NiPdZn10 (C2/m)

This crystal was derived from PdZn5 (Cmmm) by replacing 50% of the Pd by Pt in an ordered pattern, then replacing Pt by Ni.

Method
Structure relaxed by r2SCAN in our DFT code. Relaxed separately: the hybrid HISS (our DFT code), PBEsol (our DFT code) and the machine-learned potential PET-OMat-S.

Computing times, on virtual CPUs of a shared AMD EPYC server
Method | k-points | One run
r2SCAN (our DFT code) | 6×6×5 | 84 s on 1 CPU
PBEsol (our DFT code) | 6×6×5 | 47 s on 1 CPU
rMS-RPBEl (VASP) | 6×6×5 | not given
r2SCAN (our DFT code, second run) | 6×6×5 | 48 s on 1 CPU
HISS (our DFT code) | 6×6×5 | 76 s on 6 CPUs
PET-OMat-S | n/a | under 1 s on 1 CPU
One run is the wall time to compute the 12-atom cell from scratch, at fixed geometry with those k-points, plus any analysis of its bands, orbitals and charges, which differs between methods.

The properties listed below are for a state with no moment on Ni. HISS tends to make a metal's bands too wide and its moments too large, so a GGA is often nearer to measurement. HISS is a doubly range-separated hybrid on PBE, with exact exchange only at middle range. The density of states is a broadened average over interpolated bands, and can be 20% or more from the value at the Fermi level itself.

Structure
The crystal is monoclinic (C2/m). Its primitive cell in POSCAR format:
NiPdZn10
1.0
3.8197 0 3.6907
-3.8197 0 3.6907
1.9098 -5.7305 0
Zn Ni Pd
10 1 1
Direct
0.5 0 0
0 0.5 0
0.1645 0.8355 0.3259
0.6699 0.3301 0.3319
0.3301 0.6699 0.6681
0.8355 0.1645 0.6741
0.3282 0.1626 0.6699
0.8374 0.6718 0.6699
0.6718 0.8374 0.3301
0.1626 0.3282 0.3301
0 0 0
0.5 0.5 0

Properties
Property | Method and value
Formation energy (eV/atom) | r2SCAN gives −0.166, PBEsol gives −0.168, PET-OMat-S gives −0.161
Volume per atom (Å³) | r2SCAN gives 13.46, HISS gives 13.78, PBEsol gives 13.30, PET-OMat-S gives 14.15
Bulk modulus (GPa) | PBEsol gives 120, PET-OMat-S gives 96
Density of states within 0.4 eV of E_F (states/eV per atom) | r2SCAN gives 0.25, HISS gives 0.20, PBEsol gives 0.26
Highest phonon at Γ (cm⁻¹) | r2SCAN gives 227, PBEsol gives 229, PET-OMat-S gives 208

It has no band gap in r2SCAN. It has none in HISS either.

Stability
At 0 K, r2SCAN finds no imaginary vibration at the zone centre.